Relaxed structures: Mg2SSe

One point defect at a time was put into Mg2SSe: S vacancy; Mg interstitial. The perfect cell has 32 atoms. Its lattice was held, and the atoms relaxed.

A neutral S vacancy in Mg2SSe (I-4m2), 32-atom cell, relaxed in PBE (VASP):
31
Lattice="-4.1301 -4.1301 5.8409 -4.1301 -4.1301 -5.8409 8.2622 -8.2622 0" pbc="T T T"
Mg 4.077 -10.362 -4.432
Se -0.013 -8.258 -3.006
S -4.121 -4.144 -3.001
Mg 2.075 -12.364 -1.601
Mg -2.085 -8.265 -1.472
Mg 6.185 -8.26 -1.464
Mg 2.072 -8.25 -1.526
Mg -2.046 -4.144 -1.534
Mg -1.932 -12.373 -1.432
Se 2.056 -14.449 -0.079
S -2.061 -10.31 -0.064
S 6.187 -10.333 -0.089
S -2.068 -6.211 -0.085
Se 2.034 -6.159 -0.074
Se 2.005 -10.307 -0.015
Mg -4.091 -10.271 1.365
Mg 4.177 -10.268 1.375
Mg -0.096 -6.458 1.448
Mg -4.072 -6.267 1.373
Mg 4.157 -6.238 1.371
Mg -0.049 -2.049 1.359
Mg -0.11 -10.008 1.53
Se 4.112 -12.396 2.826
Se 0.005 -12.307 2.814
S -4.129 -8.272 2.829
S 4.128 -8.25 2.844
Se 0.006 -4.216 2.795
Mg -1.935 -8.298 4.049
Mg -2.06 -4.151 4.292
Se -2.053 -6.275 5.707
S 2.06 -10.318 5.769

A neutral Mg interstitial in Mg2SSe (I-4m2), 32-atom cell, spin-polarized, relaxed in PBE (VASP):
33
Lattice="-4.1301 -4.1301 5.8409 -4.1301 -4.1301 -5.8409 8.2622 -8.2622 0" pbc="T T T"
S 4.092 -12.309 -3.056
Se -0.051 -8.192 -3.074
Mg 2.058 -12.336 -1.661
Mg 2.13 -8.262 -1.582
Mg -0.052 -6.081 -1.582
Mg -2.204 -3.928 -1.582
Mg -2.201 -8.314 -1.451
Se 2.073 -14.37 -0.1
S -2.007 -10.359 -0.148
Se 2.074 -10.297 -0.104
S 6.176 -10.224 -0.108
S -2.037 -6.122 -0.149
Se 2.059 -6.082 -0.09
Mg -4.047 -10.16 1.16
Mg -0.055 -14.449 1.328
Mg -0.042 -10.221 1.338
Mg 4.186 -10.208 1.349
Mg 4.267 -6.27 1.338
Mg -4.065 -6.198 1.338
Mg -0.083 -1.92 1.338
Mg -0.103 -6.216 1.517
Se 0.034 -12.337 2.781
Se 4.107 -12.336 2.777
S 0.096 -8.256 2.825
S -4.141 -8.226 2.826
S 4.148 -8.225 2.805
Se -0.021 -4.03 2.787
Mg -1.949 -8.062 4.128
Mg 2.073 -12.321 4.338
Mg 2.135 -8.267 4.259
Mg -2.09 -4.043 4.259
S 2.092 -10.281 5.713
Se -2.102 -6.112 5.731
